Relaxed structures: Ge3SiC4

Films of Ge3SiC4 with (010) faces were cut to different thicknesses. Each has the bulk's composition, and bare surfaces. Indices refer to the conventional cell of the ordered crystal (Cm). The in-plane lattice was held at the bulk's, and all atoms relaxed.

Ge3SiC4 (Cm), relaxed in PBEsol (GPAW):
{"group": "Cm", "cell": {"a": 6.516, "b": 6.509, "c": 5.471, "beta": 124.98}, "sites": [["C", "2a", 0.1644, 0, 0.7735], ["C", "2a", 0.2258, 0, 0.5348], ["C", "4b", 0.2388, 0.2035, 0.9744], ["Ge", "2a", 0.1015, 0.5, 0.7576], ["Ge", "4b", 0.1101, 0.2257, 0.2292], ["Si", "2a", 0.3105, 0.5, 0.5271]]}

The (010) surface of Ge3SiC4 (Cm), 6.5 Å film, relaxed in PBEsol (GPAW):
16
Lattice="5.6139 -0.0001 0 -1.6912 5.2033 0 0 0 19.1935" pbc="T T F"
Ge 1.267 3.298 6.575
Si 3.76 1.111 7.35
C 1.934 1.416 7.369
Ge 3.683 3.467 7.854
C -0.039 4.209 8.125
C 1.476 0.489 8.323
C 0.815 1.094 9.497
Ge 4.486 0.526 9.613
Ge 0.834 3.127 9.58
C 2.776 3.695 9.696
C 3.437 3.09 10.871
C 3.614 1.607 11.069
Ge 1.722 0.865 11.339
Si 0.107 3.713 11.844
C 3.895 4.018 11.825
Ge 4.92 0.697 12.618

The (010) surface of Ge3SiC4 (Cm), 9.8 Å film, relaxed in PBEsol (GPAW):
24
Lattice="5.6139 -0.0001 0 -1.6912 5.2033 0 0 0 22.4482" pbc="T T F"
Ge 1.516 3.417 6.674
Si 3.895 1.119 7.266
C 2.052 1.472 7.406
C 0.03 4.276 8.042
Ge 3.835 3.386 8.094
C 1.516 0.524 8.291
C 0.803 1.138 9.447
Ge 1.008 3.113 9.435
Ge 4.482 0.596 9.641
C 2.874 3.747 9.901
Ge 1.697 0.734 11.224
C 3.545 1.539 11.224
C 3.468 3.127 11.224
Si -0.317 3.659 11.224
C 2.874 3.747 12.547
Ge 4.482 0.596 12.807
C 0.803 1.138 13.001
Ge 1.008 3.113 13.013
C 1.516 0.524 14.157
Ge 3.835 3.386 14.354
C 0.03 4.276 14.407
C 2.052 1.472 15.042
Si 3.895 1.119 15.182
Ge 1.516 3.417 15.774

The (010) surface of Ge3SiC4 (Cm), 13.0 Å film, relaxed in PBEsol (GPAW):
32
Lattice="5.6139 -0.0001 0 -1.6912 5.2033 0 0 0 25.7028" pbc="T T F"
Ge 1.543 3.425 6.635
Si 3.93 1.131 7.255
C 2.094 1.493 7.433
Ge 3.888 3.407 8.087
C 0.106 4.287 8.067
C 1.599 0.54 8.339
C 0.887 1.154 9.501
Ge 1.045 3.139 9.474
Ge 4.555 0.623 9.589
C 2.912 3.771 9.893
C 3.624 1.558 11.144
C 3.505 3.133 11.219
Ge 1.786 0.755 11.321
Si -0.285 3.674 11.262
C 2.866 3.771 12.534
Ge 4.63 0.56 12.623
Ge 0.977 3.162 13.08
C 0.905 1.169 13.169
Si 3.368 1.073 14.441
Ge 3.747 3.356 14.382
C 1.544 0.532 14.484
C -0.029 4.16 14.559
C 0.951 1.169 15.81
Ge 0.903 3.225 16.114
Ge 4.698 0.538 16.229
C 2.848 3.755 16.202
C 3.561 3.141 17.364
Ge 1.927 0.805 17.616
C 3.758 1.686 17.636
C 4.056 4.094 18.27
Si 0.278 3.733 18.448
Ge 5.195 0.824 19.068

The (010) surface of Ge3SiC4 (Cm), 16.3 Å film, relaxed in PBEsol (GPAW):
40
Lattice="5.6139 -0.0001 0 -1.6912 5.2033 0 0 0 28.9575" pbc="T T F"
Ge 1.593 3.445 6.651
Si 3.983 1.15 7.254
C 2.145 1.506 7.446
Ge 3.922 3.418 8.108
C 0.135 4.307 8.054
C 1.634 0.551 8.343
C 0.916 1.16 9.503
Ge 1.08 3.142 9.457
Ge 4.584 0.634 9.602
C 2.938 3.782 9.917
C 3.655 1.565 11.17
C 3.534 3.143 11.246
Si -0.264 3.681 11.223
Ge 1.818 0.757 11.322
C 2.898 3.782 12.566
Ge 4.658 0.573 12.656
Ge 1.009 3.174 13.017
C 0.933 1.18 13.165
C 1.564 0.523 14.479
Si 3.381 1.087 14.479
Ge 3.792 3.379 14.479
C 0.029 4.165 14.479
C 0.933 1.18 15.793
Ge 1.009 3.174 15.94
Ge 4.658 0.573 16.302
C 2.898 3.782 16.391
Ge 1.818 0.757 17.635
C 3.534 3.143 17.711
Si -0.264 3.681 17.735
C 3.655 1.565 17.788
C 2.938 3.782 19.04
Ge 4.584 0.634 19.356
C 0.916 1.16 19.454
Ge 1.08 3.142 19.5
C 1.634 0.551 20.614
Ge 3.922 3.418 20.849
C 0.135 4.307 20.903
C 2.145 1.506 21.511
Si 3.983 1.15 21.703
Ge 1.593 3.445 22.307
